Relaxed structures: GaAl3N4

In GaAl3N4, every Ga atom was replaced by B, Sc or In. Each began in the structure of GaAl3N4, and the atoms and the lattice relaxed within its symmetry.

BAl3N4 (P3m1), unstable to distortion according to a learned potential, relaxed in PBE (VASP):
{"group": "P3m1", "cell": {"a": 3.011, "c": 9.714}, "sites": [["Al", "1a", 0, 0, 0.7488], ["Al", "1c", "2/3", "1/3", 0.0121], ["Al", "1c", "2/3", "1/3", 0.485], ["B", "1a", 0, 0, 0.2629], ["N", "1a", 0, 0, 0.4194], ["N", "1a", 0, 0, 0.9433], ["N", "1c", "2/3", "1/3", 0.2089], ["N", "1c", "2/3", "1/3", 0.6796]]}

ScAl3N4 (P3m1), held on the lattice of GaAl3N4, relaxed in PBE (VASP):
{"group": "P3m1", "cell": {"a": 3.15, "c": 10.16}, "sites": [["Al", "1a", 0, 0, 0.7499], ["Al", "1c", "2/3", "1/3", 0.5121], ["Al", "1c", "2/3", "1/3", 0.9879], ["N", "1a", 0, 0, 0.4575], ["N", "1a", 0, 0, 0.9352], ["N", "1c", "2/3", "1/3", 0.1714], ["N", "1c", "2/3", "1/3", 0.6972], ["Sc", "1a", 0, 0, 0.2487]]}
